Relaxed structures: SnGeSe2

Biaxial strain was applied to SnGeSe2 in the (001) plane. Positive strain is tensile. Indices refer to the conventional cell of the ordered crystal (Pmc21). The atoms and the rest of the lattice relaxed, so that the only stress is the imposed one.

SnGeSe2 (Pmc21), relaxed in LDA (CP2K):
{"group": "Pmc2_1", "cell": {"a": 3.947, "b": 4.368, "c": 11.017}, "sites": [["Ge", "2a", 0, 0.1323, 0.6233], ["Se", "2a", 0, 0.2211, 0.8486], ["Se", "2b", 0.5, 0.2478, 0.1385], ["Sn", "2b", 0.5, 0.3569, 0.3896]]}

SnGeSe2 (Pmc21), -0.5% biaxial strain in the (001) plane, relaxed in rev-vdW-DF2 (VASP):
{"group": "Pmc2_1", "cell": {"a": 4.012, "b": 4.423, "c": 11.361}, "sites": [["Ge", "2a", 0, 0.133, 0.6257], ["Se", "2a", 0, 0.2221, 0.8477], ["Se", "2b", 0.5, 0.2507, 0.1395], ["Sn", "2b", 0.5, 0.3481, 0.3871]]}

SnGeSe2 (Pmc21), -0.5% biaxial strain in the (001) plane, relaxed in LDA (CP2K):
{"group": "Pmc2_1", "cell": {"a": 3.927, "b": 4.345, "c": 11.048}, "sites": [["Ge", "2a", 0, 0.1332, 0.6234], ["Se", "2a", 0, 0.2197, 0.8483], ["Se", "2b", 0.5, 0.25, 0.1385], ["Sn", "2b", 0.5, 0.3552, 0.3897]]}

SnGeSe2 (Pmc21), +0.5% biaxial strain in the (001) plane, relaxed in rev-vdW-DF2 (VASP):
{"group": "Pmc2_1", "cell": {"a": 4.052, "b": 4.468, "c": 11.314}, "sites": [["Ge", "2a", 0, 0.1312, 0.6258], ["Se", "2a", 0, 0.224, 0.8483], ["Se", "2b", 0.5, 0.2466, 0.1394], ["Sn", "2b", 0.5, 0.3527, 0.3865]]}

SnGeSe2 (Pmc21), +0.5% biaxial strain in the (001) plane, relaxed in LDA (CP2K):
{"group": "Pmc2_1", "cell": {"a": 3.967, "b": 4.389, "c": 10.986}, "sites": [["Ge", "2a", 0, 0.1313, 0.6231], ["Se", "2a", 0, 0.2225, 0.8489], ["Se", "2b", 0.5, 0.2457, 0.1385], ["Sn", "2b", 0.5, 0.3586, 0.3895]]}

SnGeSe2 (Pmc21), +1% biaxial strain in the (001) plane, relaxed in rev-vdW-DF2 (VASP):
{"group": "Pmc2_1", "cell": {"a": 4.073, "b": 4.49, "c": 11.287}, "sites": [["Ge", "2a", 0, 0.1293, 0.6256], ["Se", "2a", 0, 0.2247, 0.8486], ["Se", "2b", 0.5, 0.2452, 0.1393], ["Sn", "2b", 0.5, 0.3552, 0.3864]]}

SnGeSe2 (Pmc21), +1% biaxial strain in the (001) plane, relaxed in LDA (CP2K):
{"group": "Pmc2_1", "cell": {"a": 3.987, "b": 4.411, "c": 10.955}, "sites": [["Ge", "2a", 0, 0.1304, 0.6229], ["Se", "2a", 0, 0.2238, 0.8492], ["Se", "2b", 0.5, 0.2435, 0.1385], ["Sn", "2b", 0.5, 0.3603, 0.3894]]}

SnGeSe2 (Pmc21), +1% biaxial strain in the (001) plane, other dimensions held, relaxed in rev-vdW-DF2 (VASP):
{"group": "Pmc2_1", "cell": {"a": 4.073, "b": 4.49, "c": 11.336}, "sites": [["Ge", "2a", 0, 0.1291, 0.6262], ["Se", "2a", 0, 0.2242, 0.8484], ["Se", "2b", 0.5, 0.2459, 0.1397], ["Sn", "2b", 0.5, 0.3552, 0.3857]]}

SnGeSe2 (Pmc21), +1% biaxial strain in the (001) plane, other dimensions held, relaxed in LDA (CP2K):
{"group": "Pmc2_1", "cell": {"a": 3.987, "b": 4.411, "c": 11.017}, "sites": [["Ge", "2a", 0, 0.1302, 0.6237], ["Se", "2a", 0, 0.2231, 0.8489], ["Se", "2b", 0.5, 0.2445, 0.1388], ["Sn", "2b", 0.5, 0.3604, 0.3885]]}
